Relaxed structures: Ga2AlP3

One point defect at a time was put into Ga2AlP3: Al vacancy (site 1 of 2); Al vacancy (site 2 of 2); Ga-on-P antisite (site 1 of 6). The perfect cell has 36 atoms. Its lattice was held, and the atoms relaxed.

A neutral Al vacancy (site 1 of 2) in Ga2AlP3 (P3m1), 36-atom cell, relaxed in PBEsol (VASP):
{"group": "P31m", "cell": {"a": 6.673, "c": 18.871}, "sites": [["Al", "2b", "1/3", "2/3", 0.3349], ["Al", "3c", 0, 0.675, 0.171], ["Ga", "1a", 0, 0, 0.8333], ["Ga", "2b", "1/3", "2/3", 0.8334], ["Ga", "3c", 0, 0.3301, 0.4953], ["Ga", "3c", 0, 0.3334, 0.0016], ["Ga", "3c", 0, 0.6658, 0.665], ["P", "1a", 0, 0, 0.2191], ["P", "1a", 0, 0, 0.7072], ["P", "2b", "1/3", "2/3", 0.2089], ["P", "2b", "1/3", "2/3", 0.7077], ["P", "3c", 0, 0.305, 0.3711], ["P", "3c", 0, 0.3337, 0.8754], ["P", "3c", 0, 0.6658, 0.5396], ["P", "3c", 0, 0.6682, 0.0434]]}

A neutral Al vacancy (site 2 of 2) in Ga2AlP3 (P3m1), 36-atom cell, relaxed in PBEsol (VASP):
{"group": "P31m", "cell": {"a": 6.673, "c": 18.871}, "sites": [["Al", "2b", "1/3", "2/3", 0.1678], ["Al", "3c", 0, 0.3298, 0.3288], ["Ga", "1a", 0, 0, 0.6669], ["Ga", "2b", "1/3", "2/3", 0.6669], ["Ga", "3c", 0, 0.3334, 0.8352], ["Ga", "3c", 0, 0.6658, 0.4987], ["Ga", "3c", 0, 0.6743, 0.0038], ["P", "1a", 0, 0, 0.052], ["P", "1a", 0, 0, 0.541], ["P", "2b", "1/3", "2/3", 0.0418], ["P", "2b", "1/3", "2/3", 0.5415], ["P", "3c", 0, 0.3049, 0.2034], ["P", "3c", 0, 0.3336, 0.7092], ["P", "3c", 0, 0.6651, 0.3733], ["P", "3c", 0, 0.6683, 0.8769]]}

A neutral Ga-on-P antisite (site 1 of 6) in Ga2AlP3 (P3m1), 36-atom cell, spin-polarized, relaxed in PBEsol (VASP):
{"group": "P31m", "cell": {"a": 6.673, "c": 18.871}, "sites": [["Al", "3c", 0, 0.3362, 0.1681], ["Al", "3c", 0, 0.667, 0.3342], ["Ga", "1a", 0, 0, 0.0058], ["Ga", "1a", 0, 0, 0.4996], ["Ga", "1a", 0, 0, 0.8804], ["Ga", "2b", "1/3", "2/3", 0.0004], ["Ga", "2b", "1/3", "2/3", 0.4999], ["Ga", "3c", 0, 0.3315, 0.6648], ["Ga", "3c", 0, 0.6627, 0.8296], ["P", "1a", 0, 0, 0.3755], ["P", "2b", "1/3", "2/3", 0.3755], ["P", "2b", "1/3", "2/3", 0.8744], ["P", "3c", 0, 0.3327, 0.5406], ["P", "3c", 0, 0.3368, 0.0436], ["P", "3c", 0, 0.6645, 0.7057], ["P", "3c", 0, 0.6687, 0.2095]]}
